Trigonal GaSb3N3As from first principles

GaSb3N3As was built from GaAl3N3As (P3m1; itself made from AlN by substitution) by replacing Al by Sb.

We optimised the atoms and lattice with plane-wave r2SCAN in our DFT code, keeping the symmetry. For comparison we relaxed it with the hybrid HSE06 (our DFT code) and PBEsol (our DFT code).

Computing times, on virtual CPUs of a shared AMD EPYC server
Method | k-points | One run
r2SCAN (our DFT code) | 8×8×2 | 42 s on 1 CPU
r2SCAN (VASP) | 8×8×2 | not given
PBEsol (our DFT code) | 8×8×2 | 22 s on 1 CPU
SCAN (VASP) | 8×8×2 | not given
HSE06 (our DFT code) | 8×8×2 | 79 s on 2 CPUs
HSE12s (our DFT code) | 8×8×2 | 74 s on 2 CPUs
One run is the wall time to compute the 8-atom cell from scratch, at fixed geometry with those k-points, plus any analysis of its bands, orbitals and charges, which differs between methods.

An atom moved by 1.3 Å as the cell relaxed, so its bonds may not be those that it was built with. A machine-learned potential finds that this structure, once disturbed, distorts and gains at least 162 meV per atom. Spin-orbit coupling is left out of the properties listed below, though the crystal holds Sb. A review of the runs doubts the band gap and harmonic-mean electron mass from HSE06 (our DFT code) and HSE12s (our DFT code), as this method may have relaxed the cell to another structure than the given one.

The crystal is trigonal (P3m1). Its primitive cell in extended XYZ format, in Å:
8
Lattice="-1.8096 3.1343 0 -1.8096 -3.1343 0 0 0 14.2459" pbc="T T T"
N -1.81 1.045 6.88
N -1.81 -1.045 4.656
N -1.81 -1.045 8.649
Sb -1.81 1.045 3.868
Sb -1.81 1.045 9.173
Sb -1.81 -1.045 0.483
Ga -1.81 -1.045 6.691
As -1.81 1.045 13.165

Property | Method and value
Band gap (eV) | r2SCAN gives 0.04, HSE06 gives 0.72, PBEsol gives 0.00
Formation energy (eV/atom) | r2SCAN gives 0.342, HSE06 gives 0.431, PBEsol gives 0.320
Volume per atom (Å³) | r2SCAN gives 20.20, HSE06 gives 20.65, PBEsol gives 18.66
Harmonic-mean electron mass (m_e) | HSE06 gives 0.155

The r2SCAN gap is so narrow that the bands may be crossed or inverted.

At 0 K, r2SCAN finds no imaginary vibration at the zone centre, though PBEsol finds it unstable against strain. In r2SCAN it is unstable against its elements.